Computed properties of RuV3O8 (Pmmm)

This crystal was derived from TiV3O8 (Pmmm; itself made from VO2 by substitution) by replacing Ti by Ru.

Structure relaxed by PBEsol in the program VASP. Relaxed separately: the machine-learned potential PET-OMat-S.

Computing times, on virtual CPUs of a shared server
Method | k-points | One run
PBEsol (VASP) | 11×5×5 | 2.8 min on 8 CPUs
r2SCAN (VASP) | 11×5×5 | 26 min on 2 CPUs
PET-OMat-S | n/a | under 1 s on 1 CPU
One run is the wall time to compute the 12-atom cell from scratch, at fixed geometry with those k-points, plus any analysis of its bands, orbitals and charges, which differs between methods.

The density of states is a broadened average over interpolated bands, and can be 20% or more from the value at the Fermi level itself. PBEsol often misses the gap of magnetic compounds like this one. The spins were started parallel, and another order may lie lower.

Orthorhombic, Pmmm (No. 47), with a = 2.753 Å, b = 6.480 Å, c = 6.541 Å
O 2m (0, 0.295, 0), 2t (1/2, 1/2, 0.283), 2n (0, 0.198, 1/2), 2s (1/2, 0, 0.202)
Ru 1g (0, 1/2, 1/2)
V 1a (0, 0, 0), 1f (1/2, 1/2, 0), 1d (1/2, 0, 1/2)

At 0 K, PET-OMat-S finds no imaginary vibration in a supercell of 24 atoms.

Formation energy (eV/atom): PBEsol gives −2.134
Spin moment per atom (μB): PBEsol gives 0.04
Volume per atom (Å³): PBEsol gives 9.72, PET-OMat-S gives 10.44
Bulk modulus (GPa): PET-OMat-S gives 227
Density of states within 0.4 eV of E_F (states/eV per atom): PBEsol gives 0.60

It has no band gap in PBEsol, and the states at the Fermi level are mainly V d and Ru d.